Relaxed structures: ScHO2

In ScHO2, every Sc atom was replaced by Al, Ga or Y. Each began in the structure of ScHO2, and the atoms and the lattice relaxed within its symmetry.

AlHO2 (Pnma), relaxed in PBE (VASP):
{"group": "Pnma", "cell": {"a": 9.504, "b": 2.872, "c": 4.433}, "sites": [["Al", "4c", 0.1435, 0.75, 0.9492], ["H", "4c", 0.092, 0.25, 0.4089], ["O", "4c", 0.0555, 0.25, 0.1941], ["O", "4c", 0.1969, 0.25, 0.7025]]}

YHO2 (Pnma), relaxed in PBE (VASP):
{"group": "Pnma", "cell": {"a": 10.953, "b": 3.535, "c": 5.058}, "sites": [["H", "4c", 0.0995, 0.25, 0.3592], ["O", "4c", 0.0673, 0.25, 0.174], ["O", "4c", 0.1898, 0.25, 0.6509], ["Y", "4c", 0.1445, 0.75, 0.898]]}

YHO2 (Pnma), held on the lattice of ScHO2, relaxed in PBE (VASP):
{"group": "Pnma", "cell": {"a": 10.37, "b": 3.238, "c": 4.816}, "sites": [["H", "4c", 0.1052, 0.25, 0.3922], ["O", "4c", 0.0686, 0.25, 0.1914], ["O", "4c", 0.1815, 0.25, 0.6319], ["Y", "4c", 0.1403, 0.75, 0.9033]]}
